Relaxed structures: AuCo4GaS8

Hydrostatic pressure was applied to AuCo4GaS8. The atoms and the lattice relaxed at each pressure.

AuCo4GaS8 (F-43m), at 2 GPa, relaxed in PBE (VASP):
{"group": "F-43m", "cell": {"a": 9.637}, "sites": [["Au", "4c", 0.25, 0.25, 0.25], ["Co", "16e", 0.1222, 0.1222, 0.6222], ["Ga", "4a", 0, 0, 0], ["S", "16e", 0.1061, 0.1061, 0.3939], ["S", "16e", 0.1397, 0.1397, 0.8603]]}

AuCo4GaS8 (F-43m), at 4 GPa, relaxed in PBE (VASP):
{"group": "F-43m", "cell": {"a": 9.585}, "sites": [["Au", "4c", 0.25, 0.25, 0.25], ["Co", "16e", 0.1224, 0.1224, 0.6224], ["Ga", "4a", 0, 0, 0], ["S", "16e", 0.1063, 0.1063, 0.3937], ["S", "16e", 0.1396, 0.1396, 0.8604]]}

AuCo4GaS8 (F-43m), at 8 GPa, relaxed in PBE (VASP):
{"group": "F-43m", "cell": {"a": 9.492}, "sites": [["Au", "4c", 0.25, 0.25, 0.25], ["Co", "16e", 0.1226, 0.1226, 0.6226], ["Ga", "4a", 0, 0, 0], ["S", "16e", 0.1066, 0.1066, 0.3934], ["S", "16e", 0.1393, 0.1393, 0.8607]]}
